ScGaAl2S6 (R3)

This crystal was modelled from InGaAl2O6 (R3; itself made from Al2O3 by substitution) by replacing O by S, then replacing In by Sc.

PBE: plane-wave DFT (GPAW), gave the structure
G0W0@PBEsol: many-body GW (VASP), at the PBE geometry
PET-MAD-S 1.6: machine-learned potential, relaxed for itself

Computing times, on virtual CPUs of a shared server
Method | k-points | One run
PBE (GPAW) | 5×5×5 | 6.3 min on 2 CPUs
G0W0@PBEsol (VASP) | 2×2×2 | not given
PET-MAD-S 1.6 | n/a | under 1 s on 1 CPU
One run is the wall time to compute the 10-atom cell from scratch, at fixed geometry with those k-points, plus any analysis of its bands, orbitals and charges, which differs between methods.

The G0W0@PBEsol k-mesh misses a band edge, which was reached by a step of 0.23 eV along the PBE bands. The formation energy's elemental references include the S8 molecule. In PBE, the conduction edge lies off the points of symmetry and was only roughly located, which at times puts the electron mass 10% or more off. In PBE, the valence edge lies off the points of symmetry and was only roughly located, which at times puts the hole mass 10% or more off.

Property | Method and value
Band gap (eV) | PBE gives 1.71, G0W0@PBEsol gives 2.84
Formation energy (eV/atom) | PBE gives −1.098, PET-MAD-S 1.6 gives −1.299
Volume per atom (Å³) | PBE gives 18.86, PET-MAD-S 1.6 gives 18.50
Bulk modulus (GPa) | PET-MAD-S 1.6 gives 94
Harmonic-mean electron mass (m_e) | PBE gives 0.848
Harmonic-mean hole mass (m_e) | PBE gives 0.87

In PBE the gap is indirect; the valence edge is mainly S p; the conduction edge is mainly Sc d, Ga s and S p.

At 0 K, PET-MAD-S 1.6 finds no imaginary vibration in a supercell of 80 atoms.

Trigonal, R3 (No. 146, hexagonal axes), with a = 6.231 Å, c = 16.829 Å
S 9b (0.3467, 0.3319, 0.0831), 9b (0.0070, 0.2987, 0.2527)
Al 3a (0, 0, 0.1506), 3a (0, 0, 0.3481)
Ga 3a (0, 0, 0.6478)
Sc 3a (0, 0, 0.8463)

Sc has 6 S at 2.55 to 2.57 Å; Al has 6 S at 2.40 to 2.52 Å; Ga has 6 S at 2.41 to 2.63 Å.